Relaxed structures: TaNb2N3

In TaNb2N3, every N atom was replaced by C or P. Each began in the structure of TaNb2N3, and the atoms and the lattice relaxed within its symmetry.

TaNb2N3 (Immm), unstable to distortion according to a learned potential, relaxed in PBE (Quantum ESPRESSO):
{"group": "Immm", "cell": {"a": 3.112, "b": 4.416, "c": 9.43}, "sites": [["N", "2a", 0, 0, 0], ["N", "4i", 0, 0, 0.3404], ["Nb", "4j", 0, 0.5, 0.3265], ["Ta", "2d", 0, 0.5, 0]]}

TaNb2C3 (Immm), held on the lattice of TaNb2N3, relaxed in PBE (Quantum ESPRESSO):
{"group": "Immm", "cell": {"a": 3.112, "b": 4.416, "c": 9.43}, "sites": [["C", "2a", 0, 0, 0], ["C", "4i", 0, 0, 0.3354], ["Nb", "4j", 0, 0.5, 0.3319], ["Ta", "2d", 0, 0.5, 0]]}
